Tetragonal Nb4Rh4Ga2BiSb from first principles

Nb4Rh4Ga2BiSb was modelled from Nb2Co2GaSb (I-42d) by replacing 50% of the Sb by Bi in an ordered pattern, then replacing Co by Rh.

Method
Our DFT code relaxed the cell in HSE06, with our DFT code's soft PAW datasets, plane waves to 420 eV, Gaussian smearing of 0.02 eV, and energies, forces and stresses corrected to twice the k-points along each axis by r2SCAN's change. A copy was also relaxed with r2SCAN (our DFT code) and the machine-learned potential MACE-MPA-0.

Computing times, on virtual CPUs of a shared AMD EPYC server
Method | k-points | One run
HSE06 (our DFT code) | 4×4×4 | 98 s on 4 CPUs
r2SCAN (our DFT code) | 6×6×6 | 2.4 min on 1 CPU
r2SCAN+rVV10 (our DFT code) | 6×6×6 | 1.8 min on 1 CPU
HSEsol (our DFT code) | 3×3×3 | 72 s on 2 CPUs
MACE-MPA-0 | n/a | under 1 s on 1 CPU
One run is the wall time to compute the 12-atom cell from scratch, at fixed geometry with those k-points, plus any analysis of its bands, orbitals and charges, which differs between methods. Semilocal runs correct the energies, forces and stresses of HSE06 (our DFT code) and HSEsol (our DFT code) for a coarse k-mesh, and a single run's time leaves them out.

Spin-orbit coupling is left out of the properties listed below, though the crystal holds Bi and Sb.

Structure
The crystal is tetragonal (I-4). Its primitive cell in extended XYZ format, in Å:
12
Lattice="-3.0349 3.0349 6.0555 3.0349 -3.0349 6.0555 3.0349 3.0349 -6.0555" pbc="T T T"
Rh 1.491 1.563 4.559
Rh 1.563 -1.491 7.552
Rh 1.544 1.472 -1.496
Rh 1.472 4.526 1.496
Ga 0 3.035 3.028
Ga 0 0 0
Nb 0 3.035 5.972
Nb 0 3.035 0.084
Nb 0 0 9.157
Nb 0 0 2.954
Bi 3.035 0 3.028
Sb 0 0 6.055

Properties
Property | HSE06 | r2SCAN | MACE-MPA-0
Band gap (eV) | 0.98 | 0.59 | n/a
Formation energy (eV/atom) | −0.646 | −0.523 | −0.340
Volume per atom (Å³) | 18.59 | 18.87 | 19.40
Bulk modulus (GPa) | n/a | n/a | 160
Harmonic-mean hole mass (m_e) | n/a | 0.45 | n/a
Shear modulus (GPa) | n/a | n/a | 63

In HSE06 the gap is direct. Local-orbital PBEsol in the program CP2K disagrees on the band gap, giving 0.27 eV.

Stability
At 0 K, HSE06 finds no imaginary vibration at the zone centre.